Computed properties of RuIrNi3Al5 (P4mm)

This crystal was modelled from RuPtNi3Al5 (P4mm; itself made from NiAl by substitution) by replacing Pt by Ir.

Structure relaxed by r2SCAN in the program VASP. Relaxed separately: the machine-learned potential PET-OMat-S.

Computing times, on virtual CPUs of a shared AMD EPYC server
Method | k-points | One run
r2SCAN (VASP) | 10×10×2 | not given
r2SCAN (GPAW) | 10×10×2 | 3.6 min on 8 CPUs
MS1 (VASP) | 10×10×2 | not given
SCAN (VASP) | 10×10×2 | not given
PET-OMat-S | n/a | under 1 s on 1 CPU
PBEsol+DMFT (w2dynamics) | 12×12×2 | not given
One run is the wall time to compute the 10-atom cell from scratch, at fixed geometry with those k-points, plus any analysis of its bands, orbitals and charges, which differs between methods. DMFT's k-points and times are for primitive cells, which can have fewer atoms, and one run covers its bands and all the iterations of its loop.

The properties listed below are for a state with no moment on Ni. The density of states is a broadened average over interpolated bands, and can be 20% or more from the value at the Fermi level itself.

data_RuIrNi3Al5
_symmetry_space_group_name_H-M 'P4mm'
_symmetry_Int_Tables_number 99
_cell_length_a 2.942
_cell_length_b 2.942
_cell_length_c 14.353
_cell_angle_alpha 90
_cell_angle_beta 90
_cell_angle_gamma 90
loop_
_atom_site_label
_atom_site_fract_x
_atom_site_fract_y
_atom_site_fract_z
Al1 0.5 0.5 0.1098
Al2 0.5 0.5 0.3038
Al3 0.5 0.5 0.4974
Al4 0.5 0.5 0.6934
Al5 0.5 0.5 0.8953
Ni1 0 0 0.2073
Ni2 0 0 0.4011
Ni3 0 0 0.5931
Ru1 0 0 0.7932
Ir1 0 0 0.0056

Formation energy (eV/atom): r2SCAN gives −0.787, PET-OMat-S gives −0.726
Volume per atom (Å³): r2SCAN gives 12.42, PET-OMat-S gives 12.71
Bulk modulus (GPa): PET-OMat-S gives 178
Density of states at E_F (states/eV per atom): r2SCAN gives 0.43

It has no band gap in r2SCAN. The hybrid HSE06 in the program VASP has no result, as it failed a test of convergence. RPA@r2SCAN in the program VASP has no result, as it didn't converge within the allowed steps. Dynamical mean-field theory (PBEsol+DMFT in w2dynamics; U = 8.5 eV and J = 0.93 eV on Ni d; U = 4.7 eV and J = 0.62 eV on Ru d) describes the paramagnet at 600 K. Such results depend on U and J. The paramagnet is a Fermi liquid. It has a mass enhancement of 1.2 and no large unscreened d moment.

At 0 K, PET-OMat-S finds no imaginary vibration in a supercell of 40 atoms.